Relaxed structures: Sn2GeSi9

In Sn2GeSi9, one Si atom in 36 (site 4 of 9) was replaced by Al or P. All runs used one cell of 48 atoms, in which the atoms and the lattice relaxed.

Sn2GeSi9 (Pmm2), relaxed in SG4 (VASP):
{"group": "Pmm2", "cell": {"a": 3.967, "b": 3.971, "c": 16.868}, "sites": [["Ge", "1a", 0, 0, 0.5995], ["Si", "1a", 0, 0, 0.9122], ["Si", "1b", 0, 0.5, 0.1437], ["Si", "1b", 0, 0.5, 0.5194], ["Si", "1b", 0, 0.5, 0.8351], ["Si", "1c", 0.5, 0, 0.3317], ["Si", "1c", 0.5, 0, 0.6807], ["Si", "1c", 0.5, 0, 0.9896], ["Si", "1d", 0.5, 0.5, 0.0672], ["Si", "1d", 0.5, 0.5, 0.7574], ["Sn", "1a", 0, 0, 0.2383], ["Sn", "1d", 0.5, 0.5, 0.4251]]}

Al substituting for Si (site 4 of 9) in Sn2GeSi9 (Pmm2), 1 in 36, relaxed in r2SCAN (our DFT code):
{"group": "Fmm2", "cell": {"a": 7.963, "b": 15.994, "c": 34.171}, "sites": [["Al", "4a", 0, 0, 0.9962], ["Ge", "16e", 0.2473, 0.1252, 0.5758], ["Si", "4a", 0, 0, 0.3413], ["Si", "4a", 0, 0, 0.4973], ["Si", "4a", 0, 0, 0.8413], ["Si", "8b", 0.25, 0.25, 0.035], ["Si", "8b", 0.25, 0.25, 0.2098], ["Si", "8b", 0.25, 0.25, 0.3792], ["Si", "8c", 0, 0.1239, 0.4579], ["Si", "8c", 0, 0.124, 0.8026], ["Si", "8c", 0, 0.1248, 0.3029], ["Si", "8c", 0, 0.1254, 0.1153], ["Si", "8c", 0, 0.127, 0.6165], ["Si", "8c", 0, 0.1286, 0.9569], ["Si", "8c", 0, 0.2487, 0.496], ["Si", "8c", 0, 0.2491, 0.8403], ["Si", "8d", 0.2455, 0, 0.5361], ["Si", "8d", 0.2493, 0, 0.2088], ["Si", "8d", 0.2497, 0, 0.8806], ["Si", "16e", 0.25, 0.1264, 0.9185], ["Sn", "4a", 0, 0, 0.1616], ["Sn", "4a", 0, 0, 0.662], ["Sn", "8c", 0, 0.2487, 0.1631], ["Sn", "16e", 0.2499, 0.1243, 0.2553]]}

Al substituting for Si (site 4 of 9) in Sn2GeSi9 (Pmm2), 1 in 36, relaxed in PBEsol (our DFT code):
{"group": "Fmm2", "cell": {"a": 7.945, "b": 15.96, "c": 34.069}, "sites": [["Al", "4a", 0, 0, 0.246], ["Ge", "16e", 0.2471, 0.1252, 0.8256], ["Si", "4a", 0, 0, 0.0915], ["Si", "4a", 0, 0, 0.5915], ["Si", "4a", 0, 0, 0.7472], ["Si", "8b", 0.25, 0.25, 0.1292], ["Si", "8b", 0.25, 0.25, 0.2849], ["Si", "8b", 0.25, 0.25, 0.46], ["Si", "8c", 0, 0.1237, 0.0528], ["Si", "8c", 0, 0.1238, 0.7078], ["Si", "8c", 0, 0.1248, 0.5531], ["Si", "8c", 0, 0.1255, 0.3651], ["Si", "8c", 0, 0.1273, 0.8665], ["Si", "8c", 0, 0.1288, 0.2068], ["Si", "8c", 0, 0.2486, 0.7459], ["Si", "8c", 0, 0.2489, 0.0903], ["Si", "8d", 0.2456, 0, 0.7859], ["Si", "8d", 0.2491, 0, 0.4588], ["Si", "8d", 0.2498, 0, 0.1307], ["Si", "16e", 0.2499, 0.1265, 0.6685], ["Sn", "4a", 0, 0, 0.4115], ["Sn", "4a", 0, 0, 0.9119], ["Sn", "8c", 0, 0.2485, 0.4132], ["Sn", "16e", 0.2498, 0.1241, 0.5054]]}

Al substituting for Si (site 4 of 9) in Sn2GeSi9 (Pmm2), 1 in 36, relaxed in SG4 (VASP):
{"group": "Fmm2", "cell": {"a": 7.918, "b": 15.911, "c": 33.956}, "sites": [["Al", "4a", 0, 0, 0.7541], ["Ge", "16e", 0.247, 0.1253, 0.1746], ["Si", "4a", 0, 0, 0.2529], ["Si", "4a", 0, 0, 0.4082], ["Si", "4a", 0, 0, 0.9082], ["Si", "8b", 0.25, 0.25, 0.0399], ["Si", "8b", 0.25, 0.25, 0.2153], ["Si", "8b", 0.25, 0.25, 0.3708], ["Si", "8c", 0, 0.1236, 0.9469], ["Si", "8c", 0, 0.1237, 0.2922], ["Si", "8c", 0, 0.1247, 0.4466], ["Si", "8c", 0, 0.1256, 0.6351], ["Si", "8c", 0, 0.1275, 0.1336], ["Si", "8c", 0, 0.129, 0.7933], ["Si", "8c", 0, 0.2485, 0.2542], ["Si", "8c", 0, 0.2488, 0.9095], ["Si", "8d", 0.2455, 0, 0.2142], ["Si", "8d", 0.249, 0, 0.5413], ["Si", "8d", 0.2498, 0, 0.8691], ["Si", "16e", 0.2497, 0.1266, 0.3315], ["Sn", "4a", 0, 0, 0.0882], ["Sn", "4a", 0, 0, 0.5887], ["Sn", "8c", 0, 0.2483, 0.5868], ["Sn", "16e", 0.2498, 0.1239, 0.4944]]}

P substituting for Si (site 4 of 9) in Sn2GeSi9 (Pmm2), 1 in 36, relaxed in r2SCAN (our DFT code):
{"group": "Fmm2", "cell": {"a": 8.022, "b": 15.945, "c": 33.659}, "sites": [["Ge", "16e", 0.2481, 0.1245, 0.0749], ["P", "4a", 0, 0, 0.997], ["Si", "4a", 0, 0, 0.3411], ["Si", "4a", 0, 0, 0.4959], ["Si", "4a", 0, 0, 0.8412], ["Si", "8b", 0.25, 0.25, 0.0348], ["Si", "8b", 0.25, 0.25, 0.2084], ["Si", "8b", 0.25, 0.25, 0.3812], ["Si", "8c", 0, 0.1232, 0.6145], ["Si", "8c", 0, 0.1237, 0.9578], ["Si", "8c", 0, 0.1244, 0.1154], ["Si", "8c", 0, 0.1252, 0.4574], ["Si", "8c", 0, 0.1253, 0.3029], ["Si", "8c", 0, 0.1259, 0.8031], ["Si", "8c", 0, 0.2492, 0.3422], ["Si", "8c", 0, 0.2496, 0.9967], ["Si", "8d", 0.2487, 0, 0.5338], ["Si", "8d", 0.2495, 0, 0.7094], ["Si", "8d", 0.2499, 0, 0.3798], ["Si", "16e", 0.2497, 0.1235, 0.4195], ["Sn", "4a", 0, 0, 0.163], ["Sn", "4a", 0, 0, 0.6627], ["Sn", "8c", 0, 0.2491, 0.6617], ["Sn", "16e", 0.2498, 0.1258, 0.7558]]}

P substituting for Si (site 4 of 9) in Sn2GeSi9 (Pmm2), 1 in 36, relaxed in PBEsol (our DFT code):
{"group": "Fmm2", "cell": {"a": 8.012, "b": 15.912, "c": 33.517}, "sites": [["Ge", "16e", 0.2477, 0.1244, 0.0748], ["P", "4a", 0, 0, 0.9968], ["Si", "4a", 0, 0, 0.3413], ["Si", "4a", 0, 0, 0.4957], ["Si", "4a", 0, 0, 0.8412], ["Si", "8b", 0.25, 0.25, 0.0346], ["Si", "8b", 0.25, 0.25, 0.2083], ["Si", "8b", 0.25, 0.25, 0.3814], ["Si", "8c", 0, 0.1228, 0.6142], ["Si", "8c", 0, 0.1235, 0.9578], ["Si", "8c", 0, 0.1243, 0.1154], ["Si", "8c", 0, 0.1253, 0.4573], ["Si", "8c", 0, 0.1253, 0.3031], ["Si", "8c", 0, 0.1262, 0.8034], ["Si", "8c", 0, 0.2491, 0.3425], ["Si", "8c", 0, 0.2495, 0.9966], ["Si", "8d", 0.2493, 0, 0.7096], ["Si", "8d", 0.2493, 0, 0.5335], ["Si", "8d", 0.2499, 0, 0.3797], ["Si", "16e", 0.2498, 0.1234, 0.4195], ["Sn", "4a", 0, 0, 0.1632], ["Sn", "4a", 0, 0, 0.6628], ["Sn", "8c", 0, 0.2488, 0.6615], ["Sn", "16e", 0.2498, 0.1259, 0.756]]}

P substituting for Si (site 4 of 9) in Sn2GeSi9 (Pmm2), 1 in 36, relaxed in SG4 (VASP):
{"group": "Fmm2", "cell": {"a": 7.989, "b": 15.863, "c": 33.379}, "sites": [["Ge", "16e", 0.2475, 0.1244, 0.6755], ["P", "4a", 0, 0, 0.7534], ["Si", "4a", 0, 0, 0.2545], ["Si", "4a", 0, 0, 0.4085], ["Si", "4a", 0, 0, 0.9086], ["Si", "8b", 0.25, 0.25, 0.0418], ["Si", "8b", 0.25, 0.25, 0.2156], ["Si", "8b", 0.25, 0.25, 0.3684], ["Si", "8c", 0, 0.1226, 0.1361], ["Si", "8c", 0, 0.1233, 0.7922], ["Si", "8c", 0, 0.1242, 0.6348], ["Si", "8c", 0, 0.1254, 0.2928], ["Si", "8c", 0, 0.1254, 0.4466], ["Si", "8c", 0, 0.1264, 0.9463], ["Si", "8c", 0, 0.249, 0.4071], ["Si", "8c", 0, 0.2495, 0.7536], ["Si", "8d", 0.2491, 0, 0.0403], ["Si", "8d", 0.2498, 0, 0.2167], ["Si", "8d", 0.25, 0, 0.3702], ["Si", "16e", 0.2499, 0.1233, 0.3304], ["Sn", "4a", 0, 0, 0.0873], ["Sn", "4a", 0, 0, 0.5867], ["Sn", "8c", 0, 0.2486, 0.0887], ["Sn", "16e", 0.2497, 0.1261, 0.9938]]}
